Relaxed structures: NbN

In NbN at 1.5 GPa, every Nb atom was replaced by Ti, Mo or Ta. Each began in the structure of NbN, and the atoms and the lattice relaxed at 1.5 GPa within its symmetry.

NbN (P63/mmc), at 1.5 GPa, relaxed in optB86b-vdW (VASP):
{"group": "P6_3/mmc", "cell": {"a": 2.933, "c": 5.877}, "sites": [["N", "2c", "1/3", "2/3", 0.25], ["Nb", "2a", 0, 0, 0]]}

NbN (P63/mmc), at 1.5 GPa, relaxed in MS0 (VASP):
{"group": "P6_3/mmc", "cell": {"a": 2.912, "c": 5.839}, "sites": [["N", "2c", "1/3", "2/3", 0.25], ["Nb", "2a", 0, 0, 0]]}

NbN (P63/mmc), at 1.5 GPa, relaxed in HSE06 (VASP):
{"group": "P6_3/mmc", "cell": {"a": 2.899, "c": 5.802}, "sites": [["N", "2c", "1/3", "2/3", 0.25], ["Nb", "2a", 0, 0, 0]]}

TiN (P63/mmc), at 1.5 GPa, relaxed in r2SCAN (VASP):
{"group": "P6_3/mmc", "cell": {"a": 2.968, "c": 5.142}, "sites": [["N", "2c", "1/3", "2/3", 0.25], ["Ti", "2a", 0, 0, 0]]}

TiN (P63/mmc), at 1.5 GPa, relaxed in PBEsol (Quantum ESPRESSO):
{"group": "P6_3/mmc", "cell": {"a": 2.933, "c": 5.142}, "sites": [["N", "2c", "1/3", "2/3", 0.25], ["Ti", "2a", 0, 0, 0]]}

TiN (P63/mmc), at 1.5 GPa, relaxed in MS0 (VASP):
{"group": "P6_3/mmc", "cell": {"a": 2.974, "c": 5.138}, "sites": [["N", "2c", "1/3", "2/3", 0.25], ["Ti", "2a", 0, 0, 0]]}

TiN (P63/mmc), at 1.5 GPa, relaxed in HSE06 (VASP):
{"group": "P6_3/mmc", "cell": {"a": 2.959, "c": 5.079}, "sites": [["N", "2c", "1/3", "2/3", 0.25], ["Ti", "2a", 0, 0, 0]]}

MoN (P63/mmc), at 1.5 GPa, relaxed in r2SCAN (VASP):
{"group": "P6_3/mmc", "cell": {"a": 2.846, "c": 5.679}, "sites": [["Mo", "2a", 0, 0, 0], ["N", "2c", "1/3", "2/3", 0.25]]}

MoN (P63/mmc), at 1.5 GPa, relaxed in PBEsol (Quantum ESPRESSO):
{"group": "P6_3/mmc", "cell": {"a": 2.823, "c": 5.633}, "sites": [["Mo", "2a", 0, 0, 0], ["N", "2c", "1/3", "2/3", 0.25]]}

MoN (P63/mmc), at 1.5 GPa, relaxed in MS0 (VASP):
{"group": "P6_3/mmc", "cell": {"a": 2.839, "c": 5.679}, "sites": [["Mo", "2a", 0, 0, 0], ["N", "2c", "1/3", "2/3", 0.25]]}

MoN (P63/mmc), at 1.5 GPa, relaxed in HSE06 (VASP):
{"group": "P6_3/mmc", "cell": {"a": 2.827, "c": 5.624}, "sites": [["Mo", "2a", 0, 0, 0], ["N", "2c", "1/3", "2/3", 0.25]]}

TaN (P63/mmc), at 1.5 GPa, relaxed in r2SCAN (VASP):
{"group": "P6_3/mmc", "cell": {"a": 2.902, "c": 5.895}, "sites": [["N", "2c", "1/3", "2/3", 0.25], ["Ta", "2a", 0, 0, 0]]}

TaN (P63/mmc), at 1.5 GPa, relaxed in PBEsol (Quantum ESPRESSO):
{"group": "P6_3/mmc", "cell": {"a": 2.885, "c": 5.854}, "sites": [["N", "2c", "1/3", "2/3", 0.25], ["Ta", "2a", 0, 0, 0]]}

TaN (P63/mmc), at 1.5 GPa, relaxed in optB86b-vdW (VASP):
{"group": "P6_3/mmc", "cell": {"a": 2.902, "c": 5.896}, "sites": [["N", "2c", "1/3", "2/3", 0.25], ["Ta", "2a", 0, 0, 0]]}

TaN (P63/mmc), at 1.5 GPa, relaxed in MS0 (VASP):
{"group": "P6_3/mmc", "cell": {"a": 2.885, "c": 5.886}, "sites": [["N", "2c", "1/3", "2/3", 0.25], ["Ta", "2a", 0, 0, 0]]}

TaN (P63/mmc), at 1.5 GPa, relaxed in HSE06 (VASP):
{"group": "P6_3/mmc", "cell": {"a": 2.889, "c": 5.856}, "sites": [["N", "2c", "1/3", "2/3", 0.25], ["Ta", "2a", 0, 0, 0]]}
